Relaxed structures: MgZr3N

A uniaxial stress strained MgZr3N along [100]. Positive strain is tensile. Indices refer to the conventional cell of the ordered crystal (Pmmm). The atoms and the rest of the lattice relaxed, so that the only stress is the imposed one.

MgZr3N (Pmmm), -1.2% uniaxial strain along [100], relaxed in r2SCAN:
{"group": "Pmmm", "cell": {"a": 3.29, "b": 4.439, "c": 6.5}, "sites": [["Mg", "1a", 0, 0, 0], ["N", "1g", 0, 0.5, 0.5], ["Zr", "1c", 0, 0, 0.5], ["Zr", "2t", 0.5, 0.5, 0.2658]]}

MgZr3N (Pmmm), -1.2% uniaxial strain along [100], relaxed in PBEsol:
{"group": "Pmmm", "cell": {"a": 3.251, "b": 4.414, "c": 6.436}, "sites": [["Mg", "1a", 0, 0, 0], ["N", "1g", 0, 0.5, 0.5], ["Zr", "1c", 0, 0, 0.5], ["Zr", "2t", 0.5, 0.5, 0.2653]]}

MgZr3N (Pmmm), -1.2% uniaxial strain along [100], relaxed in HSE06:
{"group": "Pmmm", "cell": {"a": 3.285, "b": 4.423, "c": 6.492}, "sites": [["Mg", "1a", 0, 0, 0], ["N", "1g", 0, 0.5, 0.5], ["Zr", "1c", 0, 0, 0.5], ["Zr", "2t", 0.5, 0.5, 0.2685]]}

MgZr3N (Pmmm), -2.4% uniaxial strain along [100], relaxed in r2SCAN:
{"group": "Pmmm", "cell": {"a": 3.25, "b": 4.451, "c": 6.511}, "sites": [["Mg", "1a", 0, 0, 0], ["N", "1g", 0, 0.5, 0.5], ["Zr", "1c", 0, 0, 0.5], ["Zr", "2t", 0.5, 0.5, 0.2649]]}

MgZr3N (Pmmm), -2.4% uniaxial strain along [100], relaxed in PBEsol:
{"group": "Pmmm", "cell": {"a": 3.211, "b": 4.427, "c": 6.449}, "sites": [["Mg", "1a", 0, 0, 0], ["N", "1g", 0, 0.5, 0.5], ["Zr", "1c", 0, 0, 0.5], ["Zr", "2t", 0.5, 0.5, 0.2643]]}

MgZr3N (Pmmm), -2.4% uniaxial strain along [100], relaxed in HSE06:
{"group": "Pmmm", "cell": {"a": 3.245, "b": 4.435, "c": 6.501}, "sites": [["Mg", "1a", 0, 0, 0], ["N", "1g", 0, 0.5, 0.5], ["Zr", "1c", 0, 0, 0.5], ["Zr", "2t", 0.5, 0.5, 0.2676]]}

MgZr3N (Pmmm), -3.6% uniaxial strain along [100], relaxed in r2SCAN:
{"group": "Pmmm", "cell": {"a": 3.21, "b": 4.464, "c": 6.522}, "sites": [["Mg", "1a", 0, 0, 0], ["N", "1g", 0, 0.5, 0.5], ["Zr", "1c", 0, 0, 0.5], ["Zr", "2t", 0.5, 0.5, 0.2637]]}

MgZr3N (Pmmm), -3.6% uniaxial strain along [100], relaxed in PBEsol:
{"group": "Pmmm", "cell": {"a": 3.172, "b": 4.444, "c": 6.457}, "sites": [["Mg", "1a", 0, 0, 0], ["N", "1g", 0, 0.5, 0.5], ["Zr", "1c", 0, 0, 0.5], ["Zr", "2t", 0.5, 0.5, 0.2632]]}

MgZr3N (Pmmm), -3.6% uniaxial strain along [100], relaxed in HISS:
{"group": "Pmmm", "cell": {"a": 3.203, "b": 4.447, "c": 6.502}, "sites": [["Mg", "1a", 0, 0, 0], ["N", "1g", 0, 0.5, 0.5], ["Zr", "1c", 0, 0, 0.5], ["Zr", "2t", 0.5, 0.5, 0.2669]]}

MgZr3N (Pmmm), -3.6% uniaxial strain along [100], relaxed in HSE06:
{"group": "Pmmm", "cell": {"a": 3.205, "b": 4.451, "c": 6.507}, "sites": [["Mg", "1a", 0, 0, 0], ["N", "1g", 0, 0.5, 0.5], ["Zr", "1c", 0, 0, 0.5], ["Zr", "2t", 0.5, 0.5, 0.2667]]}

MgZr3N (Pmmm), -3.6% uniaxial strain along [100], other dimensions held, relaxed in r2SCAN:
{"group": "Pmmm", "cell": {"a": 3.21, "b": 4.427, "c": 6.49}, "sites": [["Mg", "1a", 0, 0, 0], ["N", "1g", 0, 0.5, 0.5], ["Zr", "1c", 0, 0, 0.5], ["Zr", "2t", 0.5, 0.5, 0.2622]]}

MgZr3N (Pmmm), -3.6% uniaxial strain along [100], other dimensions held, relaxed in PBEsol:
{"group": "Pmmm", "cell": {"a": 3.172, "b": 4.4, "c": 6.425}, "sites": [["Mg", "1a", 0, 0, 0], ["N", "1g", 0, 0.5, 0.5], ["Zr", "1c", 0, 0, 0.5], ["Zr", "2t", 0.5, 0.5, 0.2616]]}

MgZr3N (Pmmm), -3.6% uniaxial strain along [100], other dimensions held, relaxed in HSE06:
{"group": "Pmmm", "cell": {"a": 3.205, "b": 4.412, "c": 6.482}, "sites": [["Mg", "1a", 0, 0, 0], ["N", "1g", 0, 0.5, 0.5], ["Zr", "1c", 0, 0, 0.5], ["Zr", "2t", 0.5, 0.5, 0.2655]]}
